HfZrTa2Nb2N6 (Cm)

This crystal was derived from HfTaNbN3 (Cm; itself made from NbN by substitution) by replacing 50% of the Hf by Zr in an ordered pattern.

The geometry is from PBE (VASP, 520 eV cutoff) under symmetry constraints. Values from the machine-learned potential MACE-MPA-0 follow a separate relaxation.

Computing times, on virtual CPUs of a shared server
Method | k-points | One run
PBE (VASP) | 11×11×5 | 2.7 min on 12 CPUs
r2SCAN (VASP) | 11×11×5 | 5.3 min on 16 CPUs
MACE-MPA-0 | n/a | under 1 s on 1 CPU
One run is the wall time to compute the 12-atom cell from scratch, at fixed geometry with those k-points, plus any analysis of its bands, orbitals and charges, which differs between methods.

The density of states is a broadened average over interpolated bands, and can be 20% or more from the value at the Fermi level itself.

Method | Formation energy (eV/atom) | Volume per atom (Å³) | Bulk modulus (GPa) | Density of states within 0.4 eV of E_F (states/eV per atom)
PBE | −1.296 | 11.10 | n/a | 0.32
MACE-MPA-0 | −1.313 | 11.15 | 317 | n/a

It has no band gap in PBE.

At 0 K, MACE-MPA-0 finds no imaginary vibration in a supercell of 24 atoms.

Monoclinic, Cm (No. 8), with a = 12.285 Å, b = 3.036 Å, c = 7.658 Å, β = 111.2°
N 2a (0.8295, 0, 0.159), 2a (0.9974, 0, 0.997), 2a (0.5017, 0, 0.505), 2a (0.6731, 0, 0.338), 2a (0.1687, 0, 0.836), 2a (0.3298, 0, 0.665)
Nb 2a (0.3053, 0, 0.356), 2a (0.6393, 0, 0.033)
Zr 2a (0.0285, 0, 0.306)
Hf 2a (0.9724, 0, 0.695)
Ta 2a (0.6954, 0, 0.643), 2a (0.3587, 0, 0.967)